Relaxed structures: Mg3Nb6O11

In Mg3Nb6O11, one O atom in 22 (next to 1 Mg and 3 Nb) was replaced by P or As. All runs used one cell of 40 atoms, in which the atoms and the lattice relaxed.

Mg3Nb6O11 (P-3m1), relaxed in r2SCAN:
{"group": "P-3m1", "cell": {"a": 6.049, "c": 7.466}, "sites": [["Mg", "1a", 0, 0, 0], ["Mg", "2d", "1/3", "2/3", 0.9235], ["Nb", "6i", 0.1544, 0.3087, 0.347], ["O", "2d", "1/3", "2/3", 0.1877], ["O", "3f", 0, 0.5, 0.5], ["O", "6i", 0.1559, 0.3117, 0.8266]]}

Mg3Nb6O11 (P-3m1), relaxed in r2SCAN+D3(BJ)-ATM:
{"group": "P-3m1", "cell": {"a": 6.036, "c": 7.45}, "sites": [["Mg", "1a", 0, 0, 0], ["Mg", "2d", "1/3", "2/3", 0.0763], ["Nb", "6i", 0.1544, 0.3088, 0.6532], ["O", "2d", "1/3", "2/3", 0.8126], ["O", "3f", 0, 0.5, 0.5], ["O", "6i", 0.156, 0.3121, 0.1729]]}

P substituting for O (next to 1 Mg and 3 Nb) in Mg3Nb6O11 (P-3m1), 1 in 22, relaxed in r2SCAN:
{"group": "P3m1", "cell": {"a": 6.088, "c": 15.181}, "sites": [["Mg", "1a", 0, 0, 0.4965], ["Mg", "1a", 0, 0, 0.9986], ["Mg", "1b", "1/3", "2/3", 0.0364], ["Mg", "1b", "1/3", "2/3", 0.5797], ["Mg", "1c", "2/3", "1/3", 0.4588], ["Mg", "1c", "2/3", "1/3", 0.9607], ["Nb", "3d", 0.1539, 0.3078, 0.8284], ["Nb", "3d", 0.1562, 0.3125, 0.3204], ["Nb", "3d", 0.3085, 0.1542, 0.6784], ["Nb", "3d", 0.3092, 0.1546, 0.1683], ["O", "1b", "1/3", "2/3", 0.9057], ["O", "1c", "2/3", "1/3", 0.091], ["O", "1c", "2/3", "1/3", 0.5962], ["O", "3d", 0.0069, 0.5034, 0.7513], ["O", "3d", 0.1496, 0.2992, 0.5942], ["O", "3d", 0.1556, 0.3112, 0.0827], ["O", "3d", 0.3079, 0.1539, 0.4051], ["O", "3d", 0.3122, 0.1561, 0.9132], ["O", "3d", 0.5011, 0.0021, 0.2421], ["P", "1b", "1/3", "2/3", 0.4242]]}

P substituting for O (next to 1 Mg and 3 Nb) in Mg3Nb6O11 (P-3m1), 1 in 22, relaxed in PBEsol:
{"group": "P3m1", "cell": {"a": 6.056, "c": 15.165}, "sites": [["Mg", "1a", 0, 0, 0.4964], ["Mg", "1a", 0, 0, 0.9985], ["Mg", "1b", "1/3", "2/3", 0.0361], ["Mg", "1b", "1/3", "2/3", 0.5815], ["Mg", "1c", "2/3", "1/3", 0.4589], ["Mg", "1c", "2/3", "1/3", 0.9605], ["Nb", "3d", 0.1543, 0.3087, 0.828], ["Nb", "3d", 0.1574, 0.3148, 0.3202], ["Nb", "3d", 0.3102, 0.1551, 0.1686], ["Nb", "3d", 0.3104, 0.1552, 0.6785], ["O", "1b", "1/3", "2/3", 0.9055], ["O", "1c", "2/3", "1/3", 0.0914], ["O", "1c", "2/3", "1/3", 0.5959], ["O", "3d", 0.0085, 0.5043, 0.7509], ["O", "3d", 0.1487, 0.2974, 0.5943], ["O", "3d", 0.1557, 0.3114, 0.0835], ["O", "3d", 0.308, 0.154, 0.4041], ["O", "3d", 0.3119, 0.156, 0.9127], ["O", "3d", 0.5014, 0.0027, 0.2425], ["P", "1b", "1/3", "2/3", 0.4254]]}

P substituting for O (next to 1 Mg and 3 Nb) in Mg3Nb6O11 (P-3m1), 1 in 22, relaxed in r2SCAN+D3(BJ)-ATM:
{"group": "P3m1", "cell": {"a": 6.076, "c": 15.141}, "sites": [["Mg", "1a", 0, 0, 0.4965], ["Mg", "1a", 0, 0, 0.9986], ["Mg", "1b", "1/3", "2/3", 0.0363], ["Mg", "1b", "1/3", "2/3", 0.58], ["Mg", "1c", "2/3", "1/3", 0.459], ["Mg", "1c", "2/3", "1/3", 0.9607], ["Nb", "3d", 0.1539, 0.3077, 0.8285], ["Nb", "3d", 0.1562, 0.3125, 0.3206], ["Nb", "3d", 0.3085, 0.1543, 0.6782], ["Nb", "3d", 0.3092, 0.1546, 0.1683], ["O", "1b", "1/3", "2/3", 0.9058], ["O", "1c", "2/3", "1/3", 0.0909], ["O", "1c", "2/3", "1/3", 0.596], ["O", "3d", 0.0072, 0.5036, 0.7511], ["O", "3d", 0.1496, 0.2993, 0.5938], ["O", "3d", 0.1558, 0.3116, 0.0825], ["O", "3d", 0.3083, 0.1541, 0.4054], ["O", "3d", 0.3126, 0.1563, 0.9134], ["O", "3d", 0.5011, 0.0021, 0.2422], ["P", "1b", "1/3", "2/3", 0.4245]]}

P substituting for O (next to 1 Mg and 3 Nb) in Mg3Nb6O11 (P-3m1), 1 in 22, relaxed in HSE06:
{"group": "P3m1", "cell": {"a": 6.065, "c": 15.141}, "sites": [["Mg", "1a", 0, 0, 0.4963], ["Mg", "1a", 0, 0, 0.9986], ["Mg", "1b", "1/3", "2/3", 0.0363], ["Mg", "1b", "1/3", "2/3", 0.5798], ["Mg", "1c", "2/3", "1/3", 0.4588], ["Mg", "1c", "2/3", "1/3", 0.9607], ["Nb", "3d", 0.1537, 0.3074, 0.8282], ["Nb", "3d", 0.1559, 0.3119, 0.3202], ["Nb", "3d", 0.3076, 0.1538, 0.6787], ["Nb", "3d", 0.3089, 0.1544, 0.1685], ["O", "1b", "1/3", "2/3", 0.9052], ["O", "1c", "2/3", "1/3", 0.0915], ["O", "1c", "2/3", "1/3", 0.5971], ["O", "3d", 0.0063, 0.5032, 0.7514], ["O", "3d", 0.1496, 0.2993, 0.5948], ["O", "3d", 0.1554, 0.3109, 0.0833], ["O", "3d", 0.3078, 0.1539, 0.4044], ["O", "3d", 0.3119, 0.1559, 0.9126], ["O", "3d", 0.5009, 0.0018, 0.2419], ["P", "1b", "1/3", "2/3", 0.4239]]}

As substituting for O (next to 1 Mg and 3 Nb) in Mg3Nb6O11 (P-3m1), 1 in 22, relaxed in r2SCAN:
{"group": "P3m1", "cell": {"a": 6.098, "c": 15.207}, "sites": [["As", "1b", "1/3", "2/3", 0.43], ["Mg", "1a", 0, 0, 0.4958], ["Mg", "1a", 0, 0, 0.9984], ["Mg", "1b", "1/3", "2/3", 0.0362], ["Mg", "1b", "1/3", "2/3", 0.5887], ["Mg", "1c", "2/3", "1/3", 0.4582], ["Mg", "1c", "2/3", "1/3", 0.9606], ["Nb", "3d", 0.1537, 0.3073, 0.8286], ["Nb", "3d", 0.1554, 0.3109, 0.319], ["Nb", "3d", 0.3082, 0.1541, 0.679], ["Nb", "3d", 0.3093, 0.1546, 0.1675], ["O", "1b", "1/3", "2/3", 0.9055], ["O", "1c", "2/3", "1/3", 0.0904], ["O", "1c", "2/3", "1/3", 0.5968], ["O", "3d", 0.0094, 0.5047, 0.7508], ["O", "3d", 0.1488, 0.2976, 0.5952], ["O", "3d", 0.1555, 0.311, 0.0819], ["O", "3d", 0.3072, 0.1536, 0.4037], ["O", "3d", 0.3125, 0.1562, 0.913], ["O", "3d", 0.5009, 0.0017, 0.2412]]}

As substituting for O (next to 1 Mg and 3 Nb) in Mg3Nb6O11 (P-3m1), 1 in 22, relaxed in PBEsol:
{"group": "P3m1", "cell": {"a": 6.064, "c": 15.181}, "sites": [["As", "1b", "1/3", "2/3", 0.4321], ["Mg", "1a", 0, 0, 0.4959], ["Mg", "1a", 0, 0, 0.9981], ["Mg", "1b", "1/3", "2/3", 0.0356], ["Mg", "1b", "1/3", "2/3", 0.5926], ["Mg", "1c", "2/3", "1/3", 0.4586], ["Mg", "1c", "2/3", "1/3", 0.9602], ["Nb", "3d", 0.1541, 0.3082, 0.8279], ["Nb", "3d", 0.1569, 0.3139, 0.319], ["Nb", "3d", 0.3102, 0.1551, 0.6788], ["Nb", "3d", 0.3104, 0.1552, 0.1678], ["O", "1b", "1/3", "2/3", 0.905], ["O", "1c", "2/3", "1/3", 0.0909], ["O", "1c", "2/3", "1/3", 0.5963], ["O", "3d", 0.0114, 0.5057, 0.75], ["O", "3d", 0.1479, 0.2957, 0.5947], ["O", "3d", 0.1557, 0.3113, 0.0829], ["O", "3d", 0.3077, 0.1538, 0.4028], ["O", "3d", 0.312, 0.156, 0.9126], ["O", "3d", 0.5011, 0.0022, 0.2418]]}

As substituting for O (next to 1 Mg and 3 Nb) in Mg3Nb6O11 (P-3m1), 1 in 22, relaxed in r2SCAN+D3(BJ)-ATM:
{"group": "P3m1", "cell": {"a": 6.085, "c": 15.168}, "sites": [["As", "1b", "1/3", "2/3", 0.4305], ["Mg", "1a", 0, 0, 0.4958], ["Mg", "1a", 0, 0, 0.9984], ["Mg", "1b", "1/3", "2/3", 0.0361], ["Mg", "1b", "1/3", "2/3", 0.5892], ["Mg", "1c", "2/3", "1/3", 0.4583], ["Mg", "1c", "2/3", "1/3", 0.9607], ["Nb", "3d", 0.1537, 0.3074, 0.8286], ["Nb", "3d", 0.1556, 0.3113, 0.3193], ["Nb", "3d", 0.3085, 0.1542, 0.6787], ["Nb", "3d", 0.3094, 0.1547, 0.1675], ["O", "1b", "1/3", "2/3", 0.9055], ["O", "1c", "2/3", "1/3", 0.0903], ["O", "1c", "2/3", "1/3", 0.5964], ["O", "3d", 0.0097, 0.5048, 0.7506], ["O", "3d", 0.1488, 0.2976, 0.5948], ["O", "3d", 0.1557, 0.3114, 0.0818], ["O", "3d", 0.3076, 0.1538, 0.404], ["O", "3d", 0.3129, 0.1564, 0.9131], ["O", "3d", 0.5009, 0.0017, 0.2413]]}

As substituting for O (next to 1 Mg and 3 Nb) in Mg3Nb6O11 (P-3m1), 1 in 22, relaxed in HSE06:
{"group": "P3m1", "cell": {"a": 6.074, "c": 15.172}, "sites": [["As", "1b", "1/3", "2/3", 0.4298], ["Mg", "1a", 0, 0, 0.4955], ["Mg", "1a", 0, 0, 0.9984], ["Mg", "1b", "1/3", "2/3", 0.0361], ["Mg", "1b", "1/3", "2/3", 0.589], ["Mg", "1c", "2/3", "1/3", 0.458], ["Mg", "1c", "2/3", "1/3", 0.9606], ["Nb", "3d", 0.1535, 0.307, 0.8284], ["Nb", "3d", 0.1553, 0.3105, 0.3187], ["Nb", "3d", 0.3074, 0.1537, 0.6792], ["Nb", "3d", 0.309, 0.1545, 0.1676], ["O", "1b", "1/3", "2/3", 0.905], ["O", "1c", "2/3", "1/3", 0.0909], ["O", "1c", "2/3", "1/3", 0.5978], ["O", "3d", 0.0086, 0.5043, 0.751], ["O", "3d", 0.1488, 0.2977, 0.5958], ["O", "3d", 0.1553, 0.3106, 0.0825], ["O", "3d", 0.3071, 0.1535, 0.403], ["O", "3d", 0.3121, 0.1561, 0.9124], ["O", "3d", 0.5007, 0.0014, 0.241]]}
